Relaxed structures: Ti3Co3GeSi2

In Ti3Co3GeSi2, one Si atom in 6 (next to 3 Co and 6 Ti) was replaced by Ga or Sb. All runs used one cell of 27 atoms, in which the atoms and the lattice relaxed.

Ga substituting for Si (next to 3 Co and 6 Ti) in Ti3Co3GeSi2 (P-6), 1 in 6, relaxed in PBEsol (VASP):
{"group": "R3", "cell": {"a": 10.465, "c": 10.997}, "sites": [["Co", "9b", 0.0739, 0.2488, 0.6656], ["Co", "9b", 0.0757, 0.4888, 0.6645], ["Co", "9b", 0.0787, 0.2495, 0.3328], ["Ga", "3a", 0, 0, 0.002], ["Ge", "9b", 0.0031, 0.6691, 0.6676], ["Si", "3a", 0, 0, 0.3338], ["Si", "3a", 0, 0, 0.6671], ["Si", "9b", 0.0017, 0.3334, 0.1654], ["Ti", "9b", 0.187, 0.1415, 0.4999], ["Ti", "9b", 0.1886, 0.1401, 0.8329], ["Ti", "9b", 0.1892, 0.1425, 0.1702]]}

Sb substituting for Si (next to 3 Co and 6 Ti) in Ti3Co3GeSi2 (P-6), 1 in 6, relaxed in PBEsol (VASP):
{"group": "R3", "cell": {"a": 10.542, "c": 11.053}, "sites": [["Co", "9b", 0.0693, 0.4832, 0.6652], ["Co", "9b", 0.0707, 0.2463, 0.6678], ["Co", "9b", 0.0831, 0.5001, 0.9984], ["Ge", "9b", 0.0121, 0.6727, 0.6674], ["Sb", "3a", 0, 0, 0.0028], ["Si", "3a", 0, 0, 0.3364], ["Si", "3a", 0, 0, 0.662], ["Si", "9b", 0.0061, 0.3386, 0.1662], ["Ti", "9b", 0.1875, 0.7102, 0.1652], ["Ti", "9b", 0.1913, 0.7223, 0.8476], ["Ti", "9b", 0.1929, 0.1394, 0.8219]]}
